Relaxed structures: Ba2Zn3GaSn4

In Ba2Zn3GaSn4, a fraction x of the Ga atoms was replaced by Tl. Every composition used one cell of 20 atoms with 2 of these sites, and the atoms and the lattice relaxed.

Ba2Zn3GaSn4 (P-4m2), relaxed in r2SCAN (our DFT code):
{"group": "P-4m2", "cell": {"a": 4.836, "c": 11.1}, "sites": [["Ba", "2g", 0, 0.5, 0.7543], ["Ga", "1b", 0.5, 0.5, 0], ["Sn", "1c", 0.5, 0.5, 0.5], ["Sn", "1d", 0, 0, 0.5], ["Sn", "2g", 0, 0.5, 0.1285], ["Zn", "1a", 0, 0, 0], ["Zn", "2g", 0, 0.5, 0.3704]]}

Ba2Zn3GaSn4 (P-4m2), relaxed in PBEsol (our DFT code):
{"group": "P-4m2", "cell": {"a": 4.793, "c": 10.922}, "sites": [["Ba", "2g", 0, 0.5, 0.7554], ["Ga", "1b", 0.5, 0.5, 0], ["Sn", "1c", 0.5, 0.5, 0.5], ["Sn", "1d", 0, 0, 0.5], ["Sn", "2g", 0, 0.5, 0.1284], ["Zn", "1a", 0, 0, 0], ["Zn", "2g", 0, 0.5, 0.3707]]}

Ba2Zn3GaSn4 (P-4m2), relaxed in SOGGA11 (VASP):
{"group": "P-4m2", "cell": {"a": 4.939, "c": 11.405}, "sites": [["Ba", "2g", 0, 0.5, 0.7539], ["Ga", "1b", 0.5, 0.5, 0], ["Sn", "1c", 0.5, 0.5, 0.5], ["Sn", "1d", 0, 0, 0.5], ["Sn", "2g", 0, 0.5, 0.1273], ["Zn", "1a", 0, 0, 0], ["Zn", "2g", 0, 0.5, 0.3705]]}

Ba2Zn3GaSn4 (P-4m2), relaxed in r2SCAN+SOC (our DFT code):
{"group": "P-4m2", "cell": {"a": 4.836, "c": 11.091}, "sites": [["Ba", "2g", 0, 0.5, 0.7543], ["Ga", "1b", 0.5, 0.5, 0], ["Sn", "1c", 0.5, 0.5, 0.5], ["Sn", "1d", 0, 0, 0.5], ["Sn", "2g", 0, 0.5, 0.1285], ["Zn", "1a", 0, 0, 0], ["Zn", "2g", 0, 0.5, 0.3704]]}

Ba2Zn3GaSn4 (P-4m2), relaxed in HSE06 (our DFT code):
{"group": "P-4m2", "cell": {"a": 4.828, "c": 11.233}, "sites": [["Ba", "2g", 0, 0.5, 0.7523], ["Ga", "1b", 0.5, 0.5, 0], ["Sn", "1c", 0.5, 0.5, 0.5], ["Sn", "1d", 0, 0, 0.5], ["Sn", "2g", 0, 0.5, 0.1297], ["Zn", "1a", 0, 0, 0], ["Zn", "2g", 0, 0.5, 0.3693]]}

Ba4Zn6TlGaSn8 (I-42m), relaxed in PBEsol (our DFT code):
{"group": "I-42m", "cell": {"a": 6.814, "c": 22.137}, "sites": [["Ba", "8i", 0.2481, 0.2481, 0.8753], ["Ga", "2b", 0, 0, 0.5], ["Sn", "4d", 0, 0.5, 0.25], ["Sn", "4e", 0, 0, 0.2492], ["Sn", "8i", 0.2382, 0.2382, 0.5673], ["Tl", "2a", 0, 0, 0], ["Zn", "4c", 0, 0.5, 0], ["Zn", "8i", 0.2481, 0.2481, 0.6866]]}

Ba4Zn6TlGaSn8 (I-42m), relaxed in SOGGA11 (VASP):
{"group": "I-42m", "cell": {"a": 7.02, "c": 23.056}, "sites": [["Ba", "8i", 0.2488, 0.2488, 0.8748], ["Ga", "2b", 0, 0, 0.5], ["Sn", "4d", 0, 0.5, 0.25], ["Sn", "4e", 0, 0, 0.2492], ["Sn", "8i", 0.2388, 0.2388, 0.5663], ["Tl", "2a", 0, 0, 0], ["Zn", "4c", 0, 0.5, 0], ["Zn", "8i", 0.2482, 0.2482, 0.6861]]}

Ba4Zn6TlGaSn8 (I-42m), relaxed in r2SCAN+SOC (our DFT code):
{"group": "I-42m", "cell": {"a": 6.884, "c": 22.403}, "sites": [["Ba", "8i", 0.2477, 0.2477, 0.8753], ["Ga", "2b", 0, 0, 0.5], ["Sn", "4d", 0, 0.5, 0.25], ["Sn", "4e", 0, 0, 0.2491], ["Sn", "8i", 0.2383, 0.2383, 0.5669], ["Tl", "2a", 0, 0, 0], ["Zn", "4c", 0, 0.5, 0], ["Zn", "8i", 0.2476, 0.2476, 0.6864]]}

Ba4Zn6TlGaSn8 (I-42m), relaxed in HSE06 (our DFT code):
{"group": "I-42m", "cell": {"a": 6.877, "c": 22.674}, "sites": [["Ba", "8i", 0.248, 0.248, 0.8742], ["Ga", "2b", 0, 0, 0.5], ["Sn", "4d", 0, 0.5, 0.25], ["Sn", "4e", 0, 0, 0.249], ["Sn", "8i", 0.2383, 0.2383, 0.5673], ["Tl", "2a", 0, 0, 0], ["Zn", "4c", 0, 0.5, 0], ["Zn", "8i", 0.2474, 0.2474, 0.6859]]}

Ba2Zn3TlSn4 (P-4m2), relaxed in r2SCAN (our DFT code):
{"group": "P-4m2", "cell": {"a": 4.898, "c": 11.364}, "sites": [["Ba", "2g", 0, 0.5, 0.7464], ["Sn", "1c", 0.5, 0.5, 0.5], ["Sn", "1d", 0, 0, 0.5], ["Sn", "2g", 0, 0.5, 0.141], ["Tl", "1b", 0.5, 0.5, 0], ["Zn", "1a", 0, 0, 0], ["Zn", "2g", 0, 0.5, 0.3764]]}

Ba2Zn3TlSn4 (P-4m2), relaxed in PBEsol (our DFT code):
{"group": "P-4m2", "cell": {"a": 4.846, "c": 11.215}, "sites": [["Ba", "2g", 0, 0.5, 0.7466], ["Sn", "1c", 0.5, 0.5, 0.5], ["Sn", "1d", 0, 0, 0.5], ["Sn", "2g", 0, 0.5, 0.1417], ["Tl", "1b", 0.5, 0.5, 0], ["Zn", "1a", 0, 0, 0], ["Zn", "2g", 0, 0.5, 0.377]]}

Ba2Zn3TlSn4 (P-4m2), relaxed in SOGGA11 (VASP):
{"group": "P-4m2", "cell": {"a": 4.994, "c": 11.664}, "sites": [["Ba", "2g", 0, 0.5, 0.7459], ["Sn", "1c", 0.5, 0.5, 0.5], ["Sn", "1d", 0, 0, 0.5], ["Sn", "2g", 0, 0.5, 0.1391], ["Tl", "1b", 0.5, 0.5, 0], ["Zn", "1a", 0, 0, 0], ["Zn", "2g", 0, 0.5, 0.3759]]}

Ba2Zn3TlSn4 (P-4m2), relaxed in r2SCAN+SOC (our DFT code):
{"group": "P-4m2", "cell": {"a": 4.9, "c": 11.321}, "sites": [["Ba", "2g", 0, 0.5, 0.7474], ["Sn", "1c", 0.5, 0.5, 0.5], ["Sn", "1d", 0, 0, 0.5], ["Sn", "2g", 0, 0.5, 0.1403], ["Tl", "1b", 0.5, 0.5, 0], ["Zn", "1a", 0, 0, 0], ["Zn", "2g", 0, 0.5, 0.3763]]}

Ba2Zn3TlSn4 (P-4m2), relaxed in HSE06 (our DFT code):
{"group": "P-4m2", "cell": {"a": 4.899, "c": 11.451}, "sites": [["Ba", "2g", 0, 0.5, 0.7454], ["Sn", "1c", 0.5, 0.5, 0.5], ["Sn", "1d", 0, 0, 0.5], ["Sn", "2g", 0, 0.5, 0.1406], ["Tl", "1b", 0.5, 0.5, 0], ["Zn", "1a", 0, 0, 0], ["Zn", "2g", 0, 0.5, 0.3751]]}
